Relaxed structures: InGaSe2

In InGaSe2, every Se atom was replaced by S or Te. Each began in the structure of InGaSe2, and the atoms and the lattice relaxed within its symmetry.

InGaTe2 (P63mc), relaxed in PBE+D3(BJ) (VASP):
{"group": "P6_3mc", "cell": {"a": 4.182, "c": 17.314}, "sites": [["Ga", "2b", "1/3", "2/3", 0.6711], ["In", "2b", "1/3", "2/3", 0.8222], ["Te", "2b", "1/3", "2/3", 0.0993], ["Te", "2b", "1/3", "2/3", 0.4073]]}
